Computed properties of TiHfCP (P3m1)

TiHfCP was built from TiHfCN (P3m1; itself made from HfN by substitution) by replacing N by P.

We optimised the atoms and lattice with plane-wave r2SCAN in our DFT code, keeping the symmetry. For comparison we relaxed it with PBEsol (our DFT code).

Computing times, on virtual CPUs of a shared Intel Xeon (Granite Rapids) server
Method | k-points | One run
r2SCAN (our DFT code) | 14×14×7 | 3.1 min on 1 CPU
r2SCAN (VASP) | 14×14×7 | not given
PBEsol (our DFT code) | 14×14×7 | 47 s on 1 CPU
revTPSS (VASP) | 14×14×7 | not given
One run is the wall time to compute the 4-atom cell from scratch, at fixed geometry with those k-points, plus any analysis of its bands, orbitals and charges, which differs between methods.

The formation energy's elemental references include diamond-cubic C and orthorhombic P. The plasma energy is the unscreened one, from the bands' slopes on the Fermi surface, which was sampled on a fine grid of its own, and not on the k-mesh. It is not the plasmon's energy, which is shifted by transitions between bands. Among metals that have been measured, Drude fits to optical data mostly come within 10% of such values for simple and noble metals. They are up to about 40% lower for transition metals and their compounds, and lower still for strongly correlated ones. The mean over directions is a root mean square. Spin-orbit coupling can matter with Hf: in tests on metals with 5d elements, it lowered the plasma energy by 5% typically and 17% at most. The product ρλ of resistivity and mean free path follows from the Fermi surface alone, which was sampled on a fine grid of its own, and not on the k-mesh. It assumes one mean free path λ for all electrons, and gives neither ρ nor λ by itself. The smaller it is, the less resistivity a thin film's or wire's surfaces add. As a guide to real films it is rough: among metals that have been measured, fits to resistivity against thickness match it for some, and are larger for most, at times tenfold. The mean over directions is a harmonic one, and can be far from the value in any one direction: here the values in the basal plane and along c differ by a factor of up to 1.6. Spin-orbit coupling can matter with Hf: in tests on W and Pt, it raised ρλ by 10 to 25%.

The crystal is trigonal (P3m1). Its primitive cell in POSCAR format:
TiHfCP
1.0
3.305 0 0
-1.6525 2.8622 0
0 0 5.912
C P Ti Hf
1 1 1 1
Direct
0 0 0.5105
0 0 0.9833
0.6667 0.3333 0.7086
0.3333 0.6667 0.2976

Property | Method and value
Formation energy (eV/atom) | r2SCAN gives −0.948, PBEsol gives −0.898
Volume per atom (Å³) | r2SCAN gives 13.98, PBEsol gives 13.62
Drude plasma energy (mean over directions), in eV | r2SCAN gives 3.48, PBEsol gives 3.67
Resistivity times mean free path, ρλ (mean over directions), in 10⁻¹⁶ Ω m² | r2SCAN gives 13.9, PBEsol gives 12.7

It has no band gap in r2SCAN, and the states at the Fermi level are mainly Ti d and Hf d.

At 0 K, the machine-learned potential PET-MAD-S 1.6 finds no imaginary vibration in a supercell of 16 atoms.